Relaxed structures: UMn2Ge2

In UMn2Ge2, every Ge atom was replaced by Si, Ga or Sn. Each began in the structure of UMn2Ge2, and the atoms and the lattice relaxed within its symmetry.

UMn2Ge2 (I4/mmm), spin-polarized, relaxed in PBEsol (our DFT code):
{"group": "I4/mmm", "cell": {"a": 3.857, "c": 10.635}, "sites": [["Ge", "4e", 0, 0, 0.3827], ["Mn", "4d", 0, 0.5, 0.25], ["U", "2a", 0, 0, 0]]}

UMn2Ge2 (I4/mmm), spin-polarized, relaxed in r2SCAN (VASP) (doubtful):
{"group": "I4/mmm", "cell": {"a": 4.013, "c": 11.491}, "sites": [["Ge", "4e", 0, 0, 0.3885], ["Mn", "4d", 0, 0.5, 0.25], ["U", "2a", 0, 0, 0]]}

UMn2Sn2 (I4/mmm), spin-polarized, not the ground state, unstable to distortion according to a learned potential, relaxed in r2SCAN (VASP) (doubtful):
{"group": "I4/mmm", "cell": {"a": 4.25, "c": 12.563}, "sites": [["Mn", "4d", 0, 0.5, 0.25], ["Sn", "4e", 0, 0, 0.3859], ["U", "2a", 0, 0, 0]]}
